Relaxed structures: Mg3P2

In Mg3P2, every P atom was replaced by As or Bi. Each began in the structure of Mg3P2, and the atoms and the lattice relaxed within its symmetry.

Mg3P2 (P-3m1), relaxed in PBE (VASP):
{"group": "P-3m1", "cell": {"a": 4.16, "c": 6.547}, "sites": [["Mg", "1a", 0, 0, 0], ["Mg", "2d", "1/3", "2/3", 0.3553], ["P", "2d", "1/3", "2/3", 0.7664]]}

Mg3As2 (P-3m1), held on the lattice of Mg3P2, relaxed in PBEsol (GPAW):
{"group": "P-3m1", "cell": {"a": 4.136, "c": 6.482}, "sites": [["As", "2d", "1/3", "2/3", 0.7755], ["Mg", "1a", 0, 0, 0], ["Mg", "2d", "1/3", "2/3", 0.3596]]}

Mg3As2 (P-3m1), held on the lattice of Mg3P2, relaxed in PBE (VASP):
{"group": "P-3m1", "cell": {"a": 4.16, "c": 6.546}, "sites": [["As", "2d", "1/3", "2/3", 0.7743], ["Mg", "1a", 0, 0, 0], ["Mg", "2d", "1/3", "2/3", 0.3599]]}

Mg3As2 (P-3m1), held on the lattice of Mg3P2, relaxed in r2SCAN (VASP):
{"group": "P-3m1", "cell": {"a": 4.136, "c": 6.528}, "sites": [["As", "2d", "1/3", "2/3", 0.7714], ["Mg", "1a", 0, 0, 0], ["Mg", "2d", "1/3", "2/3", 0.359]]}
